Hexagonal Ir3Cu from first principles

Ir3Cu was built from Ru3Cu (P-6m2; itself made from RhCo3 by substitution) by replacing Ru by Ir.

Method
The geometry is from PBEsol (420 eV cutoff) under symmetry constraints. Values from the machine-learned potential PET-OMAD-S follow a separate relaxation.

Computing times, on virtual CPUs of a shared Intel Xeon (Granite Rapids) server
Method | k-points | Work | Runs | Total CPU time
PBEsol | 15×15×4 | 5 cells of 4 atoms, relaxed, some with phonons, elastic constants, plasma energy and resistivity | 105 | 22 h
r2SCAN | 15×15×4 | 2 cells of 4 atoms, relaxed, with phonons, elastic constants and resistivity | 36 | 32 h
PET-OMAD-S | n/a | 5 cells of 4 atoms, relaxed, some with phonons and elastic constants | 82 | 0.4 min
This crystal was computed as one of a series. A total includes any relaxation, mostly from another method's geometry, and further runs for band edges, spin states, other properties or references, whose cells and meshes can differ.

The plasma energy is the unscreened one, from the bands' slopes on the Fermi surface, which was sampled on a fine grid of its own, and not on the k-mesh. It is not the plasmon's energy, which is shifted by transitions between bands. Among metals that have been measured, Drude fits to optical data mostly come within 10% of such values for simple and noble metals. They are up to about 40% lower for transition metals and their compounds, and lower still for strongly correlated ones. The mean over directions is a root mean square. Spin-orbit coupling can matter with Ir: in tests on metals with 5d elements, it lowered the plasma energy by 5% typically and 17% at most. The resistivity is only the part that phonons cause in a perfect, ordered crystal, by the Boltzmann equation with harmonic phonons and no thermal expansion. In tests, half of 39 compounds measured 1.2 to 2 times PBEsol's, in part from their defects. A third measured more, carbides often several times as much, and a few somewhat less. Spin-orbit coupling is left out, and can matter with Ir: in tests with Ta, W, Re, Ir and Pt, leaving it out put the resistivity 4 to 36% low. The mean over directions is the inverse of the mean conductivity, and is near a polycrystal's value.

Properties
Property | PBEsol | PET-OMAD-S
Formation energy (eV/atom) | 0.113 | 0.076
Volume per atom (Å³) | 13.58 | 13.56
Resistivity from phonons at 300 K (mean over directions), in μΩ cm | 14.46 | n/a
Drude plasma energy (mean over directions), in eV | 6.65 | n/a

It has no band gap in PBEsol, and the states at the Fermi level are mainly Ir d.

Stability
At 0 K, PBEsol finds no imaginary vibration in a supercell of 128 atoms. In PBEsol it is unstable against its elements.

Structure
Hexagonal, P-6m2 (No. 187), with a = 2.694 Å, c = 8.642 Å
Cu 1f (2/3, 1/3, 1/2)
Ir 1e (2/3, 1/3, 0), 2h (1/3, 2/3, 0.254)